Relaxed structures: Ag3In

Hydrostatic pressure was applied to Ag3In. The atoms and the lattice relaxed at each pressure.

Ag3In (Pm-3m), at 2.5 GPa, relaxed in PBEsol (VASP):
{"group": "Pm-3m", "cell": {"a": 4.108}, "sites": [["Ag", "3c", 0, 0.5, 0.5], ["In", "1a", 0, 0, 0]]}

Ag3In (Pm-3m), at 2.5 GPa, relaxed in LDA (ABINIT):
{"group": "Pm-3m", "cell": {"a": 4.059}, "sites": [["Ag", "3c", 0, 0.5, 0.5], ["In", "1a", 0, 0, 0]]}

Ag3In (Pm-3m), at 2.5 GPa, relaxed in r2SCAN+D3(BJ) (VASP):
{"group": "Pm-3m", "cell": {"a": 4.124}, "sites": [["Ag", "3c", 0, 0.5, 0.5], ["In", "1a", 0, 0, 0]]}

Ag3In (Pm-3m), at 5 GPa, relaxed in LDA (ABINIT):
{"group": "Pm-3m", "cell": {"a": 4.035}, "sites": [["Ag", "3c", 0, 0.5, 0.5], ["In", "1a", 0, 0, 0]]}

Ag3In (Pm-3m), at 5 GPa, relaxed in r2SCAN+D3(BJ) (VASP):
{"group": "Pm-3m", "cell": {"a": 4.097}, "sites": [["Ag", "3c", 0, 0.5, 0.5], ["In", "1a", 0, 0, 0]]}

Ag3In (Pm-3m), at 7.5 GPa, relaxed in PBEsol (VASP):
{"group": "Pm-3m", "cell": {"a": 4.055}, "sites": [["Ag", "3c", 0, 0.5, 0.5], ["In", "1a", 0, 0, 0]]}

Ag3In (Pm-3m), at 7.5 GPa, relaxed in LDA (ABINIT):
{"group": "Pm-3m", "cell": {"a": 4.014}, "sites": [["Ag", "3c", 0, 0.5, 0.5], ["In", "1a", 0, 0, 0]]}

Ag3In (Pm-3m), at 7.5 GPa, relaxed in r2SCAN+D3(BJ) (VASP):
{"group": "Pm-3m", "cell": {"a": 4.07}, "sites": [["Ag", "3c", 0, 0.5, 0.5], ["In", "1a", 0, 0, 0]]}
